Trigonal Cd2Pb2S3Se from first principles

Cd2Pb2S3Se was modelled from Cd2Hg2S3Se (P3m1; itself made from CdS by substitution) by replacing Hg by Pb.

PBEsol: plane-wave DFT (VASP), gave the structure
PBE0: hybrid DFT (VASP), at the PBEsol geometry
MACE-MPA-0: machine-learned potential, relaxed for itself
PW91: plane-wave DFT (Quantum ESPRESSO), relaxed for itself

Computing times, on virtual CPUs of a shared server
Method | k-points | One run
PBEsol (VASP) | 7×7×2 | not given
PW91 (Quantum ESPRESSO) | 7×7×2 | 2.1 min on 8 CPUs
PBE0 (VASP) | 4×4×1 | not given
MACE-MPA-0 | n/a | under 1 s on 1 CPU
One run is the wall time to compute the 8-atom cell from scratch, at fixed geometry with those k-points, plus any analysis of its bands, orbitals and charges, which differs between methods.

A machine-learned potential finds that this structure, once disturbed, distorts and gains at least 55 meV per atom. The PBE0 k-mesh misses a band edge, which was reached by a step of 0.15 eV along the PBEsol bands. Spin-orbit coupling is left out of the properties listed below, though the crystal holds Pb. The formation energy's elemental references include the S8 molecule. In PBEsol, the valence edge lies off the points of symmetry and was only roughly located, which at times puts the hole mass 10% or more off.

The crystal is trigonal (P3m1). Its primitive cell in POSCAR format:
Cd2Pb2S3Se
1.0
4.1977 0 0
-2.0989 3.6354 0
0 0 15.5366
S Se Cd Pb
3 1 2 2
Direct
0 0 0.4377
0.6667 0.3333 0.2236
0.6667 0.3333 0.6489
0 0 0.93
0 0 0.2715
0.6667 0.3333 0.4819
0.6667 0.3333 0.0282
0 0 0.7322

Cd has 4 S at 2.52 to 2.59 Å.

At 0 K, MACE-MPA-0 finds a vibration that is very soft or unstable.

Property | Method and value
Band gap (eV) | PBEsol gives 1.16, PBE0 gives 2.51, PW91 gives 1.14
Formation energy (eV/atom) | PBEsol gives −0.449, MACE-MPA-0 gives −0.498
Volume per atom (Å³) | PBEsol gives 29.64, MACE-MPA-0 gives 31.44, PW91 gives 31.19
Harmonic-mean electron mass (m_e) | PBEsol gives 0.283
Harmonic-mean hole mass (m_e) | PBEsol gives 0.85

In PBEsol the gap is indirect; the valence edge is mainly Se p and S p; the conduction edge is mainly Cd s and S s.